BeMnN2 (P63/mmc)

The starting structure is that of MgMoN2 (P6_3/mmc), with Mg replaced by Be and Mo replaced by Mn.

How was it computed?
Structure relaxed by PBEsol in the program Quantum ESPRESSO. Relaxed separately: the machine-learned potential MACE-MPA-0.

Computing times, on virtual CPUs of a shared Intel Xeon server
Method | k-points | One run
PBEsol (Quantum ESPRESSO) | 18×18×4 | 2.1 min on 4 CPUs
TPSS (VASP) | 18×18×4 | not given
MACE-MPA-0 | n/a | under 1 s on 1 CPU
One run is the wall time to compute the 8-atom cell from scratch, at fixed geometry with those k-points, plus any analysis of its bands, orbitals and charges, which differs between methods.

A machine-learned potential finds that this structure, once disturbed, distorts and gains at least 62 meV per atom. The formation energy's elemental references include antiferromagnetic fcc Mn. The density of states is a broadened average over interpolated bands, and can be 20% or more from the value at the Fermi level itself. Bulk BeMnN2 was computed with parallel spins. At its relaxed geometry under PBEsol, the lower of two antiparallel starts ends within 15 meV per magnetic atom, so the true order is left open.

Where are the atoms?
Hexagonal, P63/mmc (No. 194), with a = 2.641 Å, c = 9.307 Å
Be 2a (0, 0, 0)
N 4f (1/3, 2/3, 0.120)
Mn 2d (2/3, 1/3, 1/4)

What does the calculation predict?
Property | PBEsol | MACE-MPA-0
Formation energy (eV/atom) | −0.480 | −0.282
Spin moment per atom (μB) | 0.25 | n/a
Volume per atom (Å³) | 7.03 | 7.31
Density of states at E_F (states/eV per atom) | 0.37 | n/a

It has no band gap in PBEsol, and the states at the Fermi level are mainly Mn d.

What is known of its stability?
At 0 K, MACE-MPA-0 finds it unstable against strain.